Relaxed structures: Au3Zn13

One point defect at a time was put into Au3Zn13: Zn vacancy (site 1 of 7); N interstitial. The perfect cell has 32 atoms. Its lattice was held, and the atoms relaxed.

Au3Zn13 (Amm2), relaxed in r2SCAN:
{"group": "Amm2", "cell": {"a": 7.756, "b": 7.755, "c": 7.871}, "sites": [["Au", "2a", 0, 0, 0.9966], ["Au", "4c", 0.2577, 0, 0.7173], ["Zn", "2a", 0, 0, 0.4744], ["Zn", "2b", 0.5, 0, 0.4672], ["Zn", "2b", 0.5, 0, 0.9773], ["Zn", "4c", 0.2525, 0, 0.2292], ["Zn", "4d", 0, 0.246, 0.7353], ["Zn", "4e", 0.5, 0.2429, 0.2219], ["Zn", "8f", 0.2529, 0.249, 0.9726]]}

Au3Zn13 (Amm2), relaxed in PBEsol:
{"group": "Amm2", "cell": {"a": 7.72, "b": 7.718, "c": 7.824}, "sites": [["Au", "2a", 0, 0, 0.9943], ["Au", "4c", 0.2577, 0, 0.7182], ["Zn", "2a", 0, 0, 0.4745], ["Zn", "2b", 0.5, 0, 0.4678], ["Zn", "2b", 0.5, 0, 0.9775], ["Zn", "4c", 0.2519, 0, 0.2292], ["Zn", "4d", 0, 0.2463, 0.7343], ["Zn", "4e", 0.5, 0.243, 0.2222], ["Zn", "8f", 0.2526, 0.2492, 0.9729]]}

A neutral Zn vacancy (site 1 of 7) in Au3Zn13 (Amm2), 32-atom cell, relaxed in r2SCAN:
{"group": "Imm2", "cell": {"a": 7.755, "b": 15.511, "c": 7.871}, "sites": [["Au", "2a", 0, 0, 0.9965], ["Au", "2b", 0, 0.5, 0.0021], ["Au", "4d", 0, 0.126, 0.2812], ["Au", "4d", 0, 0.3673, 0.2837], ["Zn", "2b", 0, 0.5, 0.5278], ["Zn", "4c", 0.2395, 0.5, 0.2682], ["Zn", "4c", 0.2399, 0, 0.2685], ["Zn", "4d", 0, 0.1245, 0.7695], ["Zn", "4d", 0, 0.2443, 0.5324], ["Zn", "4d", 0, 0.2508, 0.0205], ["Zn", "4d", 0, 0.3717, 0.7694], ["Zn", "8e", 0.244, 0.2511, 0.7783], ["Zn", "8e", 0.2472, 0.122, 0.5273], ["Zn", "8e", 0.2493, 0.3714, 0.5283]]}

A neutral Zn vacancy (site 1 of 7) in Au3Zn13 (Amm2), 32-atom cell, relaxed in PBEsol:
{"group": "Imm2", "cell": {"a": 7.718, "b": 15.44, "c": 7.824}, "sites": [["Au", "2a", 0, 0, 0.9998], ["Au", "2b", 0, 0.5, 0.9953], ["Au", "4d", 0, 0.1269, 0.7199], ["Au", "4d", 0, 0.3679, 0.7175], ["Zn", "2b", 0, 0.5, 0.4719], ["Zn", "4c", 0.239, 0, 0.7291], ["Zn", "4c", 0.2411, 0.5, 0.7315], ["Zn", "4d", 0, 0.1238, 0.2316], ["Zn", "4d", 0, 0.2452, 0.4682], ["Zn", "4d", 0, 0.2508, 0.9797], ["Zn", "4d", 0, 0.3723, 0.2302], ["Zn", "8e", 0.2437, 0.2508, 0.222], ["Zn", "8e", 0.2465, 0.122, 0.4732], ["Zn", "8e", 0.2493, 0.3719, 0.4721]]}

A neutral N interstitial in Au3Zn13 (Amm2), 32-atom cell, relaxed in r2SCAN:
33
Lattice="0 7.7546 0 0 0 -7.8706 -7.7555 3.8773 -3.9353" pbc="T T T"
Zn -5.713 3.987 -10.124
Au -5.75 7.738 -10.091
Zn -2.09 1.979 -8.07
Zn -3.958 3.851 -8.137
Zn -5.608 5.783 -8.14
Zn -1.992 5.78 -8.112
Zn -5.801 9.623 -8.072
Zn -3.925 7.754 -8.042
Au 0 7.583 -7.854
Zn 0 1.931 -6.187
Au -2.006 3.861 -6.155
Zn -2.043 7.864 -6.189
Zn -3.976 9.674 -6.164
Au -5.699 3.979 -6.068
Zn 0 5.638 -6.086
Zn -3.776 5.896 -6.103
Zn -5.771 7.692 -6.05
Zn -2.147 1.906 -4.205
N 0 6.243 -4.158
Zn -3.797 7.728 -4.202
Zn -5.764 9.657 -4.176
Zn -3.831 3.877 -4.106
Zn -1.955 5.745 -4.137
Zn -5.666 5.856 -4.135
Zn 0 0.441 -4.013
Au 0 3.334 -3.891
Zn -3.979 2.019 -2.167
Zn -3.78 5.797 -2.229
Zn -1.985 3.815 -2.115
Zn 0 5.813 -2.128
Au -2.056 7.857 -2.132
Zn 0 1.824 -1.786
Zn 0 3.892 -0.21

A neutral N interstitial in Au3Zn13 (Amm2), 32-atom cell, relaxed in PBEsol:
33
Lattice="0 7.7182 0 0 0 -7.8239 -7.7202 3.8591 -3.9119" pbc="T T T"
Zn -5.708 3.95 -10.04
Au -5.723 7.694 -10.025
Zn -3.928 3.83 -8.079
Zn -5.591 5.761 -8.069
Zn -1.974 5.752 -8.055
Zn -2.062 1.956 -8.021
Zn -3.895 7.714 -7.988
Zn -5.769 9.577 -8.023
Zn 0 1.928 -6.151
Au -1.997 3.834 -6.113
Zn 0 5.622 -6.072
Zn -3.768 5.86 -6.062
Zn -2.012 7.809 -6.128
Zn -3.945 9.618 -6.118
Au -5.681 3.939 -6.034
Zn -5.751 7.658 -6.018
Zn -2.129 1.901 -4.157
N 0 6.225 -4.15
Zn -3.792 7.689 -4.167
Zn -3.825 3.855 -4.076
Zn -1.951 5.718 -4.111
Zn -5.658 5.815 -4.109
Zn -5.746 9.611 -4.144
Zn 0 0.45 -4
Au 0 3.38 -3.911
Zn -3.952 2.001 -2.15
Zn -3.775 5.759 -2.206
Zn -1.969 3.799 -2.106
Zn 0 5.791 -2.119
Au -2.04 7.798 -2.122
Zn 0 1.841 -1.82
Zn 0 3.872 -0.214
Au 0 7.576 -0.011
